CdMgO2 (Cmc21)

CdMgO2 was derived from CdZnO2 (Cmc21) by replacing Zn by Mg.

How was it computed?
Structure relaxed by r2SCAN in the program VASP. Also run on that structure: the hybrid HSE06 (VASP). Relaxed separately: PBEsol (VASP) and the machine-learned potential SevenNet-l3i5.

Computing times, on virtual CPUs of a shared Intel Xeon server
Method | k-points | One run
r2SCAN (VASP) | 11×7×11 | 3.7 min on 6 CPUs
PBEsol (VASP) | 11×7×11 | 2.8 min on 1 CPU
HSE06 (VASP) | 10×6×10 | 51 min on 16 CPUs
SevenNet-l3i5 | n/a | under 1 s on 1 CPU
One run is the wall time to compute the 8-atom cell from scratch, at fixed geometry with those k-points, plus any analysis of its bands, orbitals and charges, which differs between methods. HSE06 (VASP) takes its exact exchange from every second k-point along each axis.

What does the calculation predict?
Property | r2SCAN | HSE06 | PBEsol | SevenNet-l3i5
Band gap (eV) | 1.13 | 1.98 | 0.63 | n/a
Formation energy (eV/atom) | −2.013 | n/a | −1.827 | −1.759
Volume per atom (Å³) | 13.01 | n/a | 12.99 | 13.53
Bulk modulus (GPa) | n/a | n/a | n/a | 108
Harmonic-mean electron mass (m_e) | 0.255 | n/a | 0.216 | n/a

In r2SCAN the gap is direct; the valence edge is mainly O p; the conduction edge is mainly Cd s and O s.

What is known of its stability?
At 0 K, SevenNet-l3i5 finds no imaginary vibration in a supercell of 32 atoms.

Where are the atoms?
The crystal is orthorhombic (Cmc21). Its primitive cell in JSON:
{"lattice_angstrom": [[3.1599, 0.0, 0.0], [0.0, 0.0, 5.1865], [1.58, -6.3504, 0.0]], "species": ["O", "O", "O", "O", "Mg", "Mg", "Cd", "Cd"], "fractional": [[0.1989, 0.2456, 0.6023], [0.8011, 0.7456, 0.3977], [0.4416, 0.3166, 0.1167], [0.5584, 0.8166, 0.8833], [0.3101, 0.5163, 0.3798], [0.6899, 0.0163, 0.6202], [0.0572, 0.4975, 0.8857], [0.9428, 0.9975, 0.1143]]}

Mg has 4 O at 1.97 to 1.99 Å; Cd has 5 O at 2.22 to 2.35 Å.